ScHfCoZn (P4mm)

This crystal was derived from ScZrCoZn (P4mm) by replacing Zr by Hf.

The geometry is from r2SCAN (VASP, 450 eV cutoff) under symmetry constraints. Values from PBEsol (VASP) and the machine-learned potential MACE-MPA-0 follow a separate relaxation.

Computing times, on virtual CPUs of a shared Intel Xeon server
Method | k-points | One run
r2SCAN (VASP) | 12×12×6 | not given
PBEsol (VASP) | 12×12×6 | not given
MACE-MPA-0 | n/a | under 1 s on 1 CPU
PBEsol+DMFT (w2dynamics) | 16×16×8 | 8.2 min on 8 CPUs
One run is the wall time to compute the 4-atom cell from scratch, at fixed geometry with those k-points, plus any analysis of its bands, orbitals and charges, which differs between methods. DMFT's k-points and times are for primitive cells, which can have fewer atoms, and one run covers its bands and all the iterations of its loop.

r2SCAN tends to overstate a metal's moments. The Fermi velocity is from interpolated bands, which at times puts it 10 to 20% too low. The density of states is a broadened average over interpolated bands, and can be 20% or more from the value at the Fermi level itself. The spins were started parallel, and another order may lie lower.

The crystal is tetragonal (P4mm). Its primitive cell in fractional coordinates:
a, b, c = 3.223, 3.223, 6.544 Å; α, β, γ = 90°, 90°, 90°
Sc 0 0 0.9965
Co 0.5 0.5 0.2506
Zn 0.5 0.5 0.7295
Hf 0 0 0.4686

At 0 K, MACE-MPA-0 finds a vibration that is very soft or unstable.

Formation energy (eV/atom): r2SCAN gives −0.370, PBEsol gives −0.348, MACE-MPA-0 gives −0.342
Spin moment per atom (μB): r2SCAN gives 0.18, PBEsol gives 0.06
Volume per atom (Å³): r2SCAN gives 17.00, PBEsol gives 16.33, MACE-MPA-0 gives 16.90
Bulk modulus (GPa): MACE-MPA-0 gives 90
Density of states at E_F (states/eV per atom): r2SCAN gives 0.55, PBEsol gives 0.81
Mean Fermi velocity (10⁵ m/s): r2SCAN gives 3.5, PBEsol gives 3.1

It has no band gap in r2SCAN. Dynamical mean-field theory (PBEsol+DMFT in w2dynamics; U = 7.3 eV and J = 0.88 eV on Co d) describes the paramagnet at 600 K. Such results depend on U and J. The paramagnet is a Fermi liquid. It has a mass enhancement of 1.3 and no large unscreened d moment.